Relaxed structures: W2Si3Ge

Films of W2Si3Ge with (010) faces were cut to different thicknesses. Each has the bulk's composition, and bare surfaces. Indices refer to the conventional cell of the ordered crystal (Amm2). On the tetragonal axes of the simpler crystal in which Ge and Si aren't told apart, (010) is of the type {110}. The in-plane lattice was held at the bulk's, and all atoms relaxed.

The (010) surface of W2Si3Ge (Amm2), 4.6 Å film, relaxed in r2SCAN (VASP):
12
Lattice="7.8959 0 0 0 4.5849 0 0 0 15.2862" pbc="T T F"
Ge 1.329 0 6.104
Si 6.515 0 6.335
Si 2.74 2.292 6.544
W 7.856 2.292 6.489
Si 5.221 2.292 6.623
W 3.975 0 6.857
W 0.027 0 8.43
Si 1.273 2.292 8.663
Si 6.688 2.292 8.742
W 3.908 2.292 8.798
Si 2.567 0 8.951
Ge 5.277 0 9.182

The (010) surface of W2Si3Ge (Amm2), 6.9 Å film, relaxed in r2SCAN (VASP):
18
Lattice="7.8959 0 0 0 4.5849 0 0 0 17.5723" pbc="T T F"
Ge 1.234 0 6.235
Si 6.599 0 6.469
Si 2.715 2.292 6.484
Si 5.219 2.292 6.485
W 3.954 0 6.643
W 7.865 2.292 6.659
W 0.043 0 8.786
Si 2.635 0 8.786
Ge 5.291 0 8.786
Si 1.306 2.292 8.786
W 3.946 2.292 8.786
Si 6.618 2.292 8.786
W 3.954 0 10.929
W 7.865 2.292 10.914
Si 6.599 0 11.103
Si 2.715 2.292 11.088
Si 5.219 2.292 11.087
Ge 1.234 0 11.338

The (010) surface of W2Si3Ge (Amm2), 9.1 Å film, relaxed in r2SCAN (VASP):
24
Lattice="7.8959 0 0 0 4.5849 0 0 0 19.8585" pbc="T T F"
Ge 1.227 0 6.229
Si 6.578 0 6.456
Si 2.751 2.292 6.468
Si 5.217 2.292 6.505
W 3.966 0 6.629
W 7.846 2.292 6.621
Si 2.639 0 8.739
Si 1.312 2.292 8.736
W 0.022 0 8.763
Ge 5.278 0 8.801
W 3.933 2.292 8.839
Si 6.606 2.292 8.782
W 7.881 2.292 11.02
Ge 1.33 0 11.057
W 3.97 0 11.096
Si 6.587 0 11.119
Si 2.658 2.292 11.076
Si 5.26 2.292 11.123
W 0.018 0 13.229
W 3.898 2.292 13.238
Si 2.63 0 13.402
Si 1.269 2.292 13.354
Si 6.699 2.292 13.39
Ge 5.175 0 13.63
